SnHg2Zn2S5 (Imm2)

SnHg2Zn2S5 was modelled from CdHg2Zn2S5 (Imm2; itself made from ZnS by substitution) by replacing Cd by Sn.

How was it computed?
Structure relaxed by r2SCAN in the program VASP. Relaxed separately: PBE (VASP), the machine-learned potential MACE-MPA-0 and revTPSS (VASP).

Computing times, on virtual CPUs of a shared server
Method | k-points | One run
r2SCAN (VASP) | 6×6×6 | 4.8 min on 6 CPUs
PBE (VASP) | 6×6×6 | 2.7 min on 2 CPUs
revTPSS (VASP) | 6×6×6 | 2.9 min on 16 CPUs
MACE-MPA-0 | n/a | under 1 s on 1 CPU
One run is the wall time to compute the 10-atom cell from scratch, at fixed geometry with those k-points, plus any analysis of its bands, orbitals and charges, which differs between methods.

A machine-learned potential finds that this structure, once disturbed, distorts and gains at least 14 meV per atom. Spin-orbit coupling is left out of the properties listed below, though the crystal holds Hg. The formation energy's elemental references include the S8 molecule. In r2SCAN, the conduction edge lies off the points of symmetry and was only roughly located, which at times puts the electron mass 10% or more off. In r2SCAN, the valence edge lies off the points of symmetry and was only roughly located, which at times puts the hole mass 10% or more off.

Where are the atoms?
The crystal is orthorhombic, Imm2 (No. 44), with a = 3.976 Å, b = 22.376 Å, c = 5.360 Å. Its sites are S 4d (0, 0.2926, 0.270), 4d (0, 0.1195, 0.210), 2b (0, 1/2, 0.213); Zn 4d (0, 0.2105, 0.007); Sn 2a (0, 0, 0.051); Hg 4d (0, 0.3885, 0.006). Zn has 4 S at 2.31 to 2.36 Å; Sn has 4 S at 2.69 to 2.81 Å; Hg has 4 S at 2.55 to 2.73 Å.

What does the calculation predict?
Property | r2SCAN | PBE | MACE-MPA-0 | revTPSS
Band gap (eV) | 0.87 | 0.81 | n/a | 0.73
Formation energy (eV/atom) | −0.482 | −0.385 | −0.399 | −0.344
Volume per atom (Å³) | 23.84 | 24.91 | 24.86 | 23.51
Harmonic-mean electron mass (m_e) | 0.392 | 0.410 | n/a | 0.333
Harmonic-mean hole mass (m_e) | 1.47 | n/a | n/a | n/a

In r2SCAN the gap is indirect; the valence edge is mainly S p and Sn s; the conduction edge is mainly Hg s and S p.

What is known of its stability?
At 0 K, MACE-MPA-0 finds almost no stiffness against one strain.